Relaxed structures: Hf2AlC

Films of Hf2AlC with (11-20) faces were cut to different thicknesses. Each has the bulk's composition, and bare surfaces. Indices refer to the conventional cell of the ordered crystal (P63/mmc). The in-plane lattice was held at the bulk's, and all atoms relaxed.

The (11-20) surface of Hf2AlC (P63/mmc), 4.9 Å film, relaxed in r2SCAN:
24
Lattice="14.3388 0 0 0 5.6543 0 0 0 16.2442" pbc="T T F"
Hf 1.198 1.056 6.576
Hf 5.971 1.056 6.576
C 0 2.827 6.603
C 7.169 2.827 6.603
Hf 8.367 4.599 6.576
Hf 13.141 4.599 6.576
Al 10.754 0.618 6.759
Al 3.585 5.037 6.759
C 0 0 8.122
C 7.169 0 8.122
Al 3.585 1.864 8.122
Hf 8.471 1.897 8.122
Hf 13.038 1.897 8.122
Hf 1.301 3.757 8.122
Hf 5.868 3.757 8.122
Al 10.754 3.79 8.122
Al 10.754 0.618 9.485
Al 3.585 5.037 9.485
C 0 2.827 9.641
C 7.169 2.827 9.641
Hf 1.198 1.056 9.669
Hf 5.971 1.056 9.669
Hf 8.367 4.599 9.669
Hf 13.141 4.599 9.669

The (11-20) surface of Hf2AlC (P63/mmc), 4.9 Å film, relaxed in PBEsol:
24
Lattice="14.2837 0 0 0 5.6192 0 0 0 16.2442" pbc="T T F"
Hf 1.193 1.038 6.587
Hf 5.949 1.038 6.587
C 0 2.81 6.608
C 7.142 2.81 6.608
Hf 8.335 4.581 6.587
Hf 13.091 4.581 6.587
Al 10.713 0.647 6.758
Al 3.571 4.972 6.758
C 0 0 8.122
C 7.142 0 8.122
Al 3.571 1.868 8.122
Hf 8.431 1.887 8.122
Hf 12.994 1.887 8.122
Hf 1.29 3.732 8.122
Hf 5.852 3.732 8.122
Al 10.713 3.752 8.122
Al 10.713 0.647 9.486
Al 3.571 4.972 9.486
C 0 2.81 9.636
C 7.142 2.81 9.636
Hf 1.193 1.038 9.658
Hf 5.949 1.038 9.658
Hf 8.335 4.581 9.658
Hf 13.091 4.581 9.658

The (11-20) surface of Hf2AlC (P63/mmc), 6.5 Å film, relaxed in r2SCAN:
32
Lattice="14.3388 0 0 0 5.6543 0 0 0 17.8663" pbc="T T F"
Hf 1.186 1.074 6.528
Hf 5.983 1.074 6.528
Hf 8.356 4.58 6.528
Hf 13.153 4.58 6.528
C 0 2.827 6.611
C 7.169 2.827 6.611
Al 10.754 0.51 7.124
Al 3.585 5.144 7.124
C 0 0 8.026
C 7.169 0 8.026
Al 3.585 2.007 7.966
Al 10.754 3.648 7.966
Hf 8.45 1.908 8.161
Hf 13.058 1.908 8.161
Hf 1.281 3.746 8.161
Hf 5.889 3.746 8.161
Hf 1.281 0.919 9.705
Hf 5.889 0.919 9.705
Hf 8.45 4.735 9.705
Hf 13.058 4.735 9.705
C 0 2.827 9.84
C 7.169 2.827 9.84
Al 10.754 0.821 9.9
Al 3.585 4.834 9.9
Al 3.585 2.317 10.743
Al 10.754 3.338 10.743
C 0 0 11.256
C 7.169 0 11.256
Hf 8.356 1.753 11.338
Hf 13.153 1.753 11.338
Hf 1.186 3.901 11.338
Hf 5.983 3.901 11.338

The (11-20) surface of Hf2AlC (P63/mmc), 6.5 Å film, relaxed in PBEsol:
32
Lattice="14.2837 0 0 0 5.6192 0 0 0 17.8663" pbc="T T F"
Hf 1.181 1.056 6.549
Hf 5.961 1.056 6.549
Hf 8.323 4.563 6.549
Hf 13.103 4.563 6.549
C 0 2.81 6.615
C 7.142 2.81 6.615
Al 10.713 0.531 7.119
Al 3.571 5.088 7.119
C 0 0 8.042
C 7.142 0 8.042
Al 3.571 1.998 7.964
Al 10.713 3.621 7.964
Hf 8.409 1.894 8.167
Hf 13.016 1.894 8.167
Hf 1.268 3.725 8.167
Hf 5.874 3.725 8.167
Hf 1.268 0.916 9.7
Hf 5.874 0.916 9.7
Hf 8.409 4.704 9.7
Hf 13.016 4.704 9.7
C 0 2.81 9.824
C 7.142 2.81 9.824
Al 10.713 0.812 9.902
Al 3.571 4.807 9.902
Al 3.571 2.279 10.747
Al 10.713 3.341 10.747
C 0 0 11.251
C 7.142 0 11.251
Hf 8.323 1.754 11.318
Hf 13.103 1.754 11.318
Hf 1.181 3.866 11.318
Hf 5.961 3.866 11.318

The (11-20) surface of Hf2AlC (P63/mmc), 8.1 Å film, relaxed in r2SCAN:
40
Lattice="14.3388 0 0 0 5.6543 0 0 0 19.4884" pbc="T T F"
Hf 1.195 1.065 6.514
Hf 5.974 1.065 6.514
Hf 8.365 4.589 6.514
Hf 13.143 4.589 6.514
C 0 2.827 6.578
C 7.169 2.827 6.578
Al 10.754 0.476 7.192
Al 3.585 5.178 7.192
Al 3.585 2.085 7.946
Al 10.754 3.57 7.946
C 0 0 8.051
C 7.169 0 8.051
Hf 8.406 1.884 8.125
Hf 13.103 1.884 8.125
Hf 1.236 3.771 8.125
Hf 5.933 3.771 8.125
Hf 1.32 0.913 9.744
Hf 5.85 0.913 9.744
Al 10.754 1.318 9.744
C 0 2.827 9.744
C 7.169 2.827 9.744
Al 3.585 4.336 9.744
Hf 8.489 4.741 9.744
Hf 13.019 4.741 9.744
C 0 0 11.437
C 7.169 0 11.437
Hf 8.406 1.884 11.364
Hf 13.103 1.884 11.364
Hf 1.236 3.771 11.364
Hf 5.933 3.771 11.364
Al 3.585 2.085 11.542
Al 10.754 3.57 11.542
Al 10.754 0.476 12.296
Al 3.585 5.178 12.296
C 0 2.827 12.91
C 7.169 2.827 12.91
Hf 1.195 1.065 12.974
Hf 5.974 1.065 12.974
Hf 8.365 4.589 12.974
Hf 13.143 4.589 12.974

The (11-20) surface of Hf2AlC (P63/mmc), 8.1 Å film, relaxed in PBEsol:
40
Lattice="14.2837 0 0 0 5.6192 0 0 0 19.4884" pbc="T T F"
Hf 1.193 1.047 6.558
Hf 5.948 1.047 6.558
C 0 2.81 6.595
C 7.142 2.81 6.595
Hf 8.335 4.572 6.558
Hf 13.09 4.572 6.558
Al 10.713 0.514 7.149
Al 3.571 5.105 7.149
Al 3.571 2.039 8.018
Al 10.713 3.58 8.018
C 0 0 8.074
C 7.142 0 8.074
Hf 8.378 1.877 8.132
Hf 13.047 1.877 8.132
Hf 1.236 3.742 8.132
Hf 5.905 3.742 8.132
Hf 1.293 0.911 9.744
Hf 5.849 0.911 9.744
Al 10.713 1.219 9.744
C 0 2.81 9.744
C 7.142 2.81 9.744
Al 3.571 4.401 9.744
Hf 8.435 4.708 9.744
Hf 12.991 4.708 9.744
C 0 0 11.415
C 7.142 0 11.415
Hf 8.378 1.877 11.356
Hf 13.047 1.877 11.356
Hf 1.236 3.742 11.356
Hf 5.905 3.742 11.356
Al 3.571 2.039 11.47
Al 10.713 3.58 11.47
Al 10.713 0.514 12.339
Al 3.571 5.105 12.339
Hf 1.193 1.047 12.931
Hf 5.948 1.047 12.931
C 0 2.81 12.894
C 7.142 2.81 12.894
Hf 8.335 4.572 12.931
Hf 13.09 4.572 12.931
